Trigonal Be3MgS3Se from first principles

Be3MgS3Se was modelled from Cd3ZnS3Se (P3m1; itself made from CdS by substitution) by replacing Cd by Be, then replacing Zn by Mg.

How was it computed?
We optimised the atoms and lattice with plane-wave HSE06 in our DFT code, keeping the symmetry. For comparison we relaxed it with r2SCAN (our DFT code) and r2SCAN+SOC (our DFT code).

Computing times, on virtual CPUs of a shared AMD EPYC server
Method | k-points | One run
HSE06 (our DFT code) | 8×8×2 | 48 s on 2 CPUs
r2SCAN (our DFT code) | 8×8×2 | 24 s on 1 CPU
r2SCAN+SOC (our DFT code) | 8×8×2 | 41 s on 1 CPU
MGGAC (VASP) | 8×8×2 | not given
B3LYP (VASP) | 6×6×2 | not given
One run is the wall time to compute the 8-atom cell from scratch, at fixed geometry with those k-points, plus any analysis of its bands, orbitals and charges, which differs between methods. Semilocal runs correct the energies, forces and stresses of B3LYP (VASP) for a coarse k-mesh, and a single run's time leaves them out.

The formation energy's elemental references include the S8 molecule.

Where are the atoms?
{"space_group": "P3m1 (No. 156)", "abc_angstrom": [3.606, 3.606, 12.043], "angles": [90, 90, 120], "sites": [["S", "1a", 0, 0, 0.1898], ["S", "1b", 0.3333, 0.6667, 0.9591], ["S", "1a", 0, 0, 0.6669], ["Mg", "1b", 0.3333, 0.6667, 0.7555], ["Se", "1b", 0.3333, 0.6667, 0.4294], ["Be", "1b", 0.3333, 0.6667, 0.2441], ["Be", "1a", 0, 0, 0.0153], ["Be", "1a", 0, 0, 0.4939]]}

Mg has 4 S at 2.34 to 2.45 Å.

What does the calculation predict?
Band gap (eV): HSE06 gives 4.06, r2SCAN gives 3.63, r2SCAN+SOC gives 3.52
Formation energy (eV/atom): HSE06 gives −1.141, r2SCAN gives −1.188, r2SCAN+SOC gives −1.187
Volume per atom (Å³): HSE06 gives 16.96, r2SCAN gives 17.09, r2SCAN+SOC gives 17.09
Harmonic-mean hole mass (m_e): r2SCAN gives 0.58, r2SCAN+SOC gives 0.58

In HSE06 the gap is indirect.

What is known of its stability?
At 0 K, HSE06 finds no imaginary vibration at the zone centre.